Orthorhombic LaFeCoAsN from first principles

This crystal was modelled from LaCo2AsN (Cmcm) by replacing 50% of the Co by Fe in an ordered pattern.

Method
PBEsol: plane-wave DFT (VASP), gave the structure
MACE-MPA-0: machine-learned potential, relaxed for itself
r2SCAN: meta-GGA DFT (VASP), relaxed for itself

Computing times, on virtual CPUs of a shared Intel Xeon server
Method | k-points | One run
PBEsol (VASP) | 9×9×5 | not given
r2SCAN (VASP) | 9×9×5 | not given
HSE06 (VASP) | 5×5×3 | not given
MACE-MPA-0 | n/a | under 1 s on 1 CPU
PBEsol+DMFT (w2dynamics) | 10×10×6 | 14 min on 8 CPUs
One run is the wall time to compute the 10-atom cell from scratch, at fixed geometry with those k-points, plus any analysis of its bands, orbitals and charges, which differs between methods. DMFT's k-points and times are for primitive cells, which can have fewer atoms, and one run covers its bands and all the iterations of its loop.

The density of states is a broadened average over interpolated bands, and can be 20% or more from the value at the Fermi level itself. The spins were started parallel, and another order may lie lower.

Structure
data_LaFeCoAsN
_symmetry_space_group_name_H-M 'Cmc21'
_symmetry_Int_Tables_number 36
_cell_length_a 3.793
_cell_length_b 10.787
_cell_length_c 6.834
_cell_angle_alpha 90
_cell_angle_beta 90
_cell_angle_gamma 90
loop_
_atom_site_label
_atom_site_fract_x
_atom_site_fract_y
_atom_site_fract_z
N1 0 0.0024 0.5012
Co1 0 0.1613 0.9467
Fe1 0 0.1626 0.5541
As1 0 0.2726 0.2491
La1 0 0.5482 0.2489

Properties
Formation energy (eV/atom): PBEsol gives −0.821, MACE-MPA-0 gives −0.742
Spin moment per atom (μB): PBEsol gives 0.15, r2SCAN gives 0.89
Volume per atom (Å³): PBEsol gives 13.98, MACE-MPA-0 gives 14.21
Bulk modulus (GPa): MACE-MPA-0 gives 112
Density of states within 0.4 eV of E_F (states/eV per atom): PBEsol gives 0.87, r2SCAN gives 0.61

It has no band gap in PBEsol, and the states at the Fermi level are mainly Fe d and Co d. Dynamical mean-field theory (PBEsol+DMFT in w2dynamics; U = 8.1 eV and J = 0.88 eV on Co d; U = 7.2 eV and J = 0.82 eV on Fe d; a static U of 2 eV on As p and 6 eV on N p; no 4f states) describes the paramagnet at 600 K. Such results depend on U and J, and some true Mott insulators stay metals. The paramagnet is a Fermi liquid. It has a mass enhancement of 1.9 and unscreened d moments of up to 1.0 μB.

Stability
At 0 K, MACE-MPA-0 finds no imaginary vibration in a supercell of 80 atoms. Its PBEsol energy of mixing from LaCo2AsN and LaFe2AsN in the Cmcm structure is +7 meV/atom.